Relaxed structures: ScTaO4

In ScTaO4, a fraction x of the Sc atoms was replaced by Lu. Every composition used one cell of 12 atoms with 2 of these sites, and the atoms and the lattice relaxed.

LuScTa2O8 (P2), relaxed in r2SCAN (VASP):
{"group": "P2", "cell": {"a": 4.919, "b": 5.714, "c": 5.18, "beta": 92.49}, "sites": [["Lu", "1b", 0, 0.1904, 0.5], ["O", "2e", 0.2377, 0.8823, 0.3422], ["O", "2e", 0.2399, 0.1094, 0.8573], ["O", "2e", 0.2757, 0.6028, 0.8042], ["O", "2e", 0.2937, 0.4018, 0.305], ["Sc", "1a", 0, 0.8149, 0], ["Ta", "1c", 0.5, 0.3222, 0], ["Ta", "1d", 0.5, 0.6798, 0.5]]}

LuScTa2O8 (P2), relaxed in PBEsol (VASP):
{"group": "P2", "cell": {"a": 4.904, "b": 5.695, "c": 5.157, "beta": 92.49}, "sites": [["Lu", "1b", 0, 0.1898, 0.5], ["O", "2e", 0.2364, 0.8828, 0.3414], ["O", "2e", 0.2391, 0.1086, 0.8572], ["O", "2e", 0.2758, 0.6031, 0.8053], ["O", "2e", 0.293, 0.4019, 0.306], ["Sc", "1a", 0, 0.8148, 0], ["Ta", "1c", 0.5, 0.3227, 0], ["Ta", "1d", 0.5, 0.6798, 0.5]]}
